Relaxed structures: SnGe7Se4Te4

In SnGe7Se4Te4, every Ge atom was replaced by Zn, Cd or Pb. Each began in the structure of SnGe7Se4Te4, and the atoms and the lattice relaxed within its symmetry.

SnGe7Se4Te4 (Pm), relaxed in rev-vdW-DF2 (VASP):
{"group": "Pm", "cell": {"a": 8.871, "b": 4.1, "c": 12.365, "beta": 110.63}, "sites": [["Ge", "1a", 0.3945, 0, 0.8799], ["Ge", "1a", 0.4939, 0, 0.3717], ["Ge", "1a", 0.8721, 0, 0.864], ["Ge", "1b", 0.105, 0.5, 0.1228], ["Ge", "1b", 0.5302, 0.5, 0.6319], ["Ge", "1b", 0.6261, 0.5, 0.1321], ["Ge", "1b", 0.9962, 0.5, 0.6248], ["Se", "1a", 0.8158, 0, 0.6426], ["Se", "1a", 0.8214, 0, 0.1436], ["Se", "1b", 0.6755, 0.5, 0.3521], ["Se", "1b", 0.6772, 0.5, 0.8522], ["Sn", "1a", 0.9725, 0, 0.3841], ["Te", "1a", 0.3209, 0, 0.6431], ["Te", "1a", 0.3277, 0, 0.1351], ["Te", "1b", 0.1701, 0.5, 0.8599], ["Te", "1b", 0.201, 0.5, 0.3602]]}

SnZn7Se4Te4 (Pm), unstable to distortion according to a learned potential, relaxed in rev-vdW-DF2 (VASP):
{"group": "Pm", "cell": {"a": 8.02, "b": 3.955, "c": 12.052, "beta": 109.13}, "sites": [["Se", "1a", 0.0564, 0, 0.3746], ["Se", "1a", 0.801, 0, 0.8777], ["Se", "1b", 0.4022, 0.5, 0.6115], ["Se", "1b", 0.7066, 0.5, 0.1302], ["Sn", "1a", 0.6721, 0, 0.6328], ["Te", "1a", 0.3324, 0, 0.8835], ["Te", "1a", 0.5538, 0, 0.3569], ["Te", "1b", 0.171, 0.5, 0.1205], ["Te", "1b", 0.9586, 0.5, 0.6349], ["Zn", "1a", 0.1835, 0, 0.6013], ["Zn", "1a", 0.4486, 0, 0.1193], ["Zn", "1a", 0.9259, 0, 0.1324], ["Zn", "1b", 0.0642, 0.5, 0.8802], ["Zn", "1b", 0.3036, 0.5, 0.3803], ["Zn", "1b", 0.5958, 0.5, 0.9002], ["Zn", "1b", 0.8242, 0.5, 0.3638]]}

SnCd7Se4Te4 (Pm), relaxed in rev-vdW-DF2 (VASP):
{"group": "Pm", "cell": {"a": 8.392, "b": 4.192, "c": 12.579, "beta": 109.39}, "sites": [["Cd", "1a", 0.3284, 0, 0.8782], ["Cd", "1a", 0.5791, 0, 0.3837], ["Cd", "1a", 0.7998, 0, 0.8714], ["Cd", "1b", 0.1748, 0.5, 0.123], ["Cd", "1b", 0.4556, 0.5, 0.6338], ["Cd", "1b", 0.6946, 0.5, 0.1185], ["Cd", "1b", 0.9228, 0.5, 0.619], ["Se", "1a", 0.6859, 0, 0.6211], ["Se", "1a", 0.9283, 0, 0.1266], ["Se", "1b", 0.5722, 0.5, 0.8726], ["Se", "1b", 0.8048, 0.5, 0.3776], ["Sn", "1a", 0.0452, 0, 0.3675], ["Te", "1a", 0.1919, 0, 0.6331], ["Te", "1a", 0.4449, 0, 0.1242], ["Te", "1b", 0.0554, 0.5, 0.8777], ["Te", "1b", 0.3164, 0.5, 0.372]]}

SnPb7Se4Te4 (Pm), relaxed in rev-vdW-DF2 (VASP):
{"group": "Pm", "cell": {"a": 8.94, "b": 4.468, "c": 13.411, "beta": 109.35}, "sites": [["Pb", "1a", 0.193, 0, 0.6173], ["Pb", "1a", 0.4515, 0, 0.1258], ["Pb", "1a", 0.9262, 0, 0.1224], ["Pb", "1b", 0.0479, 0.5, 0.8747], ["Pb", "1b", 0.3041, 0.5, 0.3826], ["Pb", "1b", 0.572, 0.5, 0.8741], ["Pb", "1b", 0.8204, 0.5, 0.3667], ["Se", "1a", 0.059, 0, 0.3707], ["Se", "1a", 0.8132, 0, 0.8768], ["Se", "1b", 0.4481, 0.5, 0.63], ["Se", "1b", 0.6871, 0.5, 0.1211], ["Sn", "1a", 0.6769, 0, 0.6317], ["Te", "1a", 0.3098, 0, 0.8716], ["Te", "1a", 0.5657, 0, 0.3832], ["Te", "1b", 0.1924, 0.5, 0.1301], ["Te", "1b", 0.9329, 0.5, 0.6213]]}

SnCd7Se4Te4 (Pm), held on the lattice of SnGe7Se4Te4, relaxed in r2SCAN+rVV10 (VASP):
{"group": "Pm", "cell": {"a": 9.163, "b": 4.021, "c": 12.393, "beta": 111.62}, "sites": [["Cd", "1a", 0.3549, 0, 0.8777], ["Cd", "1a", 0.5903, 0, 0.3839], ["Cd", "1a", 0.8006, 0, 0.874], ["Cd", "1b", 0.188, 0.5, 0.1202], ["Cd", "1b", 0.4599, 0.5, 0.6312], ["Cd", "1b", 0.7029, 0.5, 0.1262], ["Cd", "1b", 0.9261, 0.5, 0.6193], ["Se", "1a", 0.6742, 0, 0.6194], ["Se", "1a", 0.9124, 0, 0.1249], ["Se", "1b", 0.5733, 0.5, 0.872], ["Se", "1b", 0.7976, 0.5, 0.3797], ["Sn", "1a", 0.0518, 0, 0.3663], ["Te", "1a", 0.1868, 0, 0.6378], ["Te", "1a", 0.4424, 0, 0.1223], ["Te", "1b", 0.0349, 0.5, 0.8764], ["Te", "1b", 0.304, 0.5, 0.3688]]}

SnCd7Se4Te4 (Pm), held on the lattice of SnGe7Se4Te4, relaxed in rev-vdW-DF2 (VASP):
{"group": "Pm", "cell": {"a": 8.853, "b": 4.104, "c": 12.377, "beta": 110.58}, "sites": [["Cd", "1a", 0.3353, 0, 0.8784], ["Cd", "1a", 0.5824, 0, 0.3829], ["Cd", "1a", 0.8009, 0, 0.8726], ["Cd", "1b", 0.1721, 0.5, 0.1235], ["Cd", "1b", 0.4549, 0.5, 0.6328], ["Cd", "1b", 0.6953, 0.5, 0.1219], ["Cd", "1b", 0.9202, 0.5, 0.6187], ["Se", "1a", 0.6844, 0, 0.6206], ["Se", "1a", 0.9221, 0, 0.1232], ["Se", "1b", 0.5751, 0.5, 0.8726], ["Se", "1b", 0.8065, 0.5, 0.3767], ["Sn", "1a", 0.0479, 0, 0.3675], ["Te", "1a", 0.1899, 0, 0.634], ["Te", "1a", 0.445, 0, 0.1252], ["Te", "1b", 0.053, 0.5, 0.8768], ["Te", "1b", 0.3149, 0.5, 0.3726]]}
